Relaxed structures: Rb4KF5

One point defect at a time was put into Rb4KF5: F vacancy (site 2 of 3); F interstitial; K interstitial. The perfect cell has 30 atoms. Its lattice was held, and the atoms relaxed.

Rb4KF5 (Immm), relaxed in r2SCAN:
{"group": "Immm", "cell": {"a": 3.934, "b": 5.583, "c": 19.732}, "sites": [["F", "2d", 0, 0.5, 0], ["F", "4j", 0, 0.5, 0.2016], ["F", "4j", 0, 0.5, 0.4067], ["K", "2a", 0, 0, 0], ["Rb", "4i", 0, 0, 0.1972], ["Rb", "4i", 0, 0, 0.4011]]}

A neutral F vacancy (site 2 of 3) in Rb4KF5 (Immm), 30-atom cell, spin-polarized, relaxed in r2SCAN:
29
Lattice="3.9339 5.5825 0 7.8678 -5.5825 0 -1.9669 -2.7913 -9.866" pbc="T T T"
F 0.022 -2.826 -8.033
F 3.911 -2.756 -8.033
Rb 3.941 -5.482 -7.913
Rb -0.007 -0.101 -7.913
Rb 3.934 0 -7.913
Rb 1.967 -2.791 -5.964
F 5.901 -5.583 -5.874
Rb 5.825 -2.779 -5.881
F 1.973 -0.014 -5.881
F 5.895 0.014 -5.881
Rb 2.042 2.779 -5.881
F 7.868 -2.791 -3.955
Rb 7.876 -5.567 -3.907
F 3.9 -2.8 -3.942
Rb 3.934 0 -3.89
Rb 7.86 -0.016 -3.907
F 3.968 2.8 -3.942
Rb 5.893 -2.81 -1.94
Rb 9.842 -2.773 -1.94
F 1.992 0.01 -1.872
F 5.875 -0.01 -1.872
F 9.835 0 -1.875
Rb 5.901 2.791 -1.944
K 0.084 -0.015 -0.091
K 7.783 0.015 -0.091
F 3.93 -2.768 -0.006
F 7.868 -2.791 -0.018
K 3.934 0 -0.015
F 3.937 2.768 -0.006

A neutral F vacancy (site 2 of 3) in Rb4KF5 (Immm), 30-atom cell, spin-polarized, relaxed in PBEsol:
29
Lattice="3.9186 5.5596 0 7.8372 -5.5596 0 -1.9593 -2.7798 -9.8218" pbc="T T T"
F 0.021 -2.811 -7.984
F 3.898 -2.748 -7.984
Rb 3.925 -5.459 -7.879
Rb -0.007 -0.1 -7.879
Rb 3.919 0 -7.88
F 5.878 -5.56 -5.854
Rb 1.959 -2.78 -5.928
F 1.965 -0.012 -5.858
F 5.873 0.012 -5.858
Rb 5.806 -2.766 -5.849
Rb 2.031 2.766 -5.849
Rb 7.844 -5.543 -3.898
F 3.89 -2.788 -3.923
F 7.837 -2.78 -3.934
Rb 3.919 0 -3.877
Rb 7.831 -0.017 -3.898
F 3.947 2.788 -3.923
Rb 5.872 -2.801 -1.926
Rb 9.803 -2.759 -1.926
F 1.982 0.009 -1.871
F 5.855 -0.009 -1.871
F 9.796 0 -1.871
Rb 5.878 2.78 -1.939
K 0.087 -0.016 -0.092
K 7.75 0.016 -0.092
F 3.915 -2.761 -0.007
F 7.837 -2.78 -0.014
K 3.919 0 -0.014
F 3.922 2.761 -0.007

A neutral F interstitial in Rb4KF5 (Immm), 30-atom cell, spin-polarized, relaxed in r2SCAN:
31
Lattice="3.9339 5.5825 0 7.8678 -5.5825 0 -1.9669 -2.7913 -9.866" pbc="T T T"
K 2.017 -2.78 -9.864
K 5.922 -8.338 -9.837
F 3.931 -2.749 -8.058
F 7.873 -2.716 -8.102
Rb 0.085 -0.057 -8.082
Rb 3.913 -5.53 -8.016
F -0.005 -2.799 -8.034
Rb 3.973 0.042 -7.948
F 5.737 -5.846 -5.976
Rb 1.921 -2.751 -5.98
Rb 5.769 -2.504 -6.006
Rb 1.841 2.585 -5.969
F 2.147 -0.083 -5.868
F 5.981 0.137 -5.887
F 7.211 -4.603 -5.816
F 3.93 -2.747 -3.972
F 3.919 2.774 -3.97
F 7.902 -2.676 -3.889
Rb 4.004 0.032 -3.856
Rb 7.895 0.065 -3.835
Rb 0.156 -0.103 -3.651
Rb 5.927 -2.781 -1.983
Rb 1.992 2.817 -1.96
Rb 5.948 2.792 -1.963
F 2.075 0.026 -1.76
F 5.944 0.013 -1.828
F 9.87 0.016 -1.82
F 4.014 2.84 -0.057
F 3.947 -2.778 -0.039
F 7.881 -2.777 -0.037
K 7.898 0.005 -0.005

A neutral F interstitial in Rb4KF5 (Immm), 30-atom cell, spin-polarized, relaxed in PBEsol:
31
Lattice="3.9186 5.5596 0 7.8372 -5.5596 0 -1.9593 -2.7798 -9.8218" pbc="T T T"
K 5.902 -8.284 -9.767
K 2.005 -2.743 -9.821
F 3.907 -2.719 -8.06
F 7.814 -2.708 -8.054
Rb 3.882 -5.497 -8.022
F 0.005 -2.756 -7.984
Rb 0.02 0.026 -7.867
Rb 3.937 0.072 -7.937
F 5.712 -5.9 -6.104
Rb 5.706 -2.425 -6.077
Rb 1.918 -2.741 -5.958
F 2.125 -0.087 -5.85
F 5.96 0.167 -5.882
Rb 1.846 2.562 -5.941
F 6.975 -4.481 -5.443
F 3.911 -2.736 -3.967
F 7.905 -2.703 -3.908
Rb 4.013 0.015 -3.852
Rb 7.964 0.077 -3.916
F 3.909 2.714 -3.936
Rb 0.24 -0.206 -3.606
Rb 5.923 -2.784 -2.013
F 5.965 -0.004 -1.879
Rb 5.93 2.745 -1.936
Rb 1.996 2.788 -1.909
F 9.869 0.001 -1.84
F 2.099 0.007 -1.744
F 3.93 -2.777 -0.062
F 7.863 -2.759 -0.031
K 7.881 -0.01 -0.05
F 3.956 2.84 -0.009

A neutral K interstitial in Rb4KF5 (Immm), 30-atom cell, relaxed in r2SCAN:
31
Lattice="3.9339 5.5825 0 7.8678 -5.5825 0 -1.9669 -2.7913 -9.866" pbc="T T T"
F 6.377 -5.009 -9.835
K 5.802 -2.577 -9.767
K 8.908 -3.815 -9.4
F -0.552 -2.983 -8.223
F 3.882 -2.816 -8.021
Rb 3.987 -5.558 -7.905
Rb 3.926 -0.075 -7.935
F 7.618 -2.716 -7.709
Rb -0.16 -0.348 -7.532
Rb 2.043 -2.836 -5.975
F 1.998 -0.032 -5.97
F 5.959 -0.002 -5.987
Rb 9.71 -2.857 -5.917
Rb 5.787 -2.799 -5.843
F 5.828 -5.639 -5.718
F 4.01 2.848 -4.15
Rb 4.052 0.008 -4.023
Rb 0.124 0.064 -3.95
F 3.88 -2.789 -3.875
F 7.839 -2.761 -3.893
Rb 7.8 0.044 -3.885
Rb 10 -2.455 -2.335
F 2.216 -0.067 -2.158
Rb 5.85 2.77 -1.96
Rb 5.91 -2.713 -1.931
F 5.952 0.028 -1.845
F 10.372 0.189 -1.651
K 0.911 1.022 -0.47
K 4.031 -0.213 -0.099
F 3.934 -2.79 0
F 3.46 2.218 -0.029

A neutral K interstitial in Rb4KF5 (Immm), 30-atom cell, relaxed in PBEsol:
31
Lattice="3.9186 5.5596 0 7.8372 -5.5596 0 -1.9593 -2.7798 -9.8218" pbc="T T T"
F 6.341 -5 -9.767
K 5.766 -2.575 -9.715
K 8.871 -3.797 -9.334
F -0.586 -2.972 -8.201
F 3.858 -2.79 -7.968
Rb 3.96 -5.524 -7.867
Rb 3.912 -0.061 -7.892
F 7.598 -2.66 -7.674
Rb -0.157 -0.379 -7.508
F 5.919 0.009 -5.956
Rb 2.047 -2.818 -5.915
Rb 9.672 -2.846 -5.888
F 1.978 -0.029 -5.95
Rb 5.781 -2.787 -5.821
F 5.812 -5.613 -5.708
F 3.987 2.832 -4.117
Rb 4.019 0.008 -4
F 3.883 -2.789 -3.86
F 7.82 -2.753 -3.869
Rb 7.76 0.036 -3.9
Rb 0.122 0.064 -3.937
Rb 9.959 -2.413 -2.315
F 2.197 -0.11 -2.149
Rb 5.838 2.748 -1.952
Rb 5.885 -2.716 -1.928
F 5.939 0.014 -1.854
F 10.368 0.189 -1.629
K 0.909 1.015 -0.492
K 4.028 -0.202 -0.107
F 3.46 2.222 -0.053
F 3.919 -2.779 0
